Computed properties of Zn3CdSi4As8 (C2)

This crystal was derived from ZnSiAs2 (I-42d) by replacing 25% of the Zn by Cd in an ordered pattern.

Method
We optimised the atoms and lattice with plane-wave HSE06 in VASP, keeping the symmetry. For comparison we relaxed it with r2SCAN (VASP) and the machine-learned potential PET-OMat-S.

Computing times, on virtual CPUs of a shared AMD EPYC server
Method | k-points | One run
HSE06 (VASP) | 3×3×3 | 13 min on 16 CPUs
r2SCAN (VASP) | 4×4×4 | 3.2 min on 8 CPUs
MS1 (VASP) | 4×4×4 | 5.1 min on 4 CPUs
PBE0 (VASP) | 3×3×2 | 5 min on 12 CPUs
PET-OMat-S | n/a | under 1 s on 1 CPU
One run is the wall time to compute the 16-atom cell from scratch, at fixed geometry with those k-points, plus any analysis of its bands, orbitals and charges, which differs between methods. Semilocal runs correct the energies, forces and stresses of HSE06 (VASP) for a coarse k-mesh, and a single run's time leaves them out.

The HSE06 k-mesh is coarse, which can put its gap about 0.05 eV off.

Structure
Monoclinic, C2 (No. 5), with a = 8.051 Å, b = 10.952 Å, c = 8.054 Å, β = 90.0°
Si 2b (0, 0.4984, 1/2), 2a (0, 0.0015, 0), 4c (0.250, 0.7500, 0.247)
Cd 2b (0, 0.0009, 1/2)
Zn 2a (0, 0.4993, 0), 4c (0.253, 0.2501, 0.246)
As 4c (0.233, 0.3681, 0.509), 4c (0.240, 0.8769, 0.008), 4c (0.010, 0.6238, 0.258), 4c (0.007, 0.1310, 0.769)

Properties
Method | Band gap (eV) | Formation energy (eV/atom) | Volume per atom (Å³) | Bulk modulus (GPa)
HSE06 | 1.76 | −0.260 | 22.19 | n/a
r2SCAN | 1.36 | −0.251 | 22.09 | n/a
PET-OMat-S | n/a | −0.161 | 22.88 | 64

In HSE06 the gap is direct in this ordered cell; the valence edge is mainly As p. PBE0 typically makes a semiconductor's gap 0.5 eV too wide. The hybrid PBE0 in the program VASP disagrees on the band gap, giving 2.37 eV. Local-orbital PBEsol in the program GPAW disagrees on the band gap, giving 0.87 eV.

Stability
At 0 K, PET-OMat-S finds no imaginary vibration in a supercell of 64 atoms. Its HSE06 energy of mixing from ZnSiAs2 and CdSiAs2 in the I-42d structure is +8 meV/atom.